Computed properties of In3AlP2Bi2 (P1)

This crystal was modelled from In3AlP2Sb2 (Cm; itself made from InP by substitution) by replacing Sb by Bi.

Method
PBEsol: plane-wave DFT (VASP), gave the structure
SevenNet-0: machine-learned potential, relaxed for itself

Computing times, on virtual CPUs of a shared Intel Xeon server
Method | k-points | One run
PBEsol (VASP) | 8×4×3 | 2.5 min on 16 CPUs
rSCAN (VASP) | 8×4×3 | 11 min on 12 CPUs
SevenNet-0 | n/a | under 1 s on 1 CPU
One run is the wall time to compute the 16-atom cell from scratch, at fixed geometry with those k-points, plus any analysis of its bands, orbitals and charges, which differs between methods.

The relaxed crystal lies within 0.1 Å of the higher symmetry Cm. In a test of crystals so near a higher symmetry, about one in twenty had stopped over 1 meV per atom short of its minimum. The formation energy's elemental references include orthorhombic P. The density of states is a broadened average over interpolated bands, and can be 20% or more from the value at the Fermi level itself.

Structure
The crystal is triclinic, P1 (No. 1), with a = 4.353 Å, b = 8.356 Å, c = 13.663 Å, α = 92.4°, β = 99.1°, γ = 105.1°. Its sites are Al (0.599, 0.098, 0.1001), (0.061, 0.559, 0.5645); P (0.685, 0.350, 0.0188), (0.139, 0.087, 0.1906), (0.433, 0.625, 0.2400), (0.888, 0.346, 0.4305); In (0.288, 0.517, 0.0584), (0.037, 0.801, 0.2721), (0.335, 0.346, 0.3241), (0.805, 0.085, 0.5238), (0.562, 0.288, 0.8314), (0.817, 0.813, 0.8263); Bi (0.389, 0.821, 0.9634), (0.174, 0.863, 0.4844), (0.607, 0.532, 0.6830), (0.930, 0.118, 0.7385).

Properties
Property | PBEsol | SevenNet-0
Formation energy (eV/atom) | −0.029 | −0.077
Volume per atom (Å³) | 29.50 | 30.90
Bulk modulus (GPa) | n/a | 40
Density of states within 0.4 eV of E_F (states/eV per atom) | 0.11 | n/a

It has no band gap in PBEsol.

Stability
At 0 K, SevenNet-0 finds no imaginary vibration in a supercell of 32 atoms.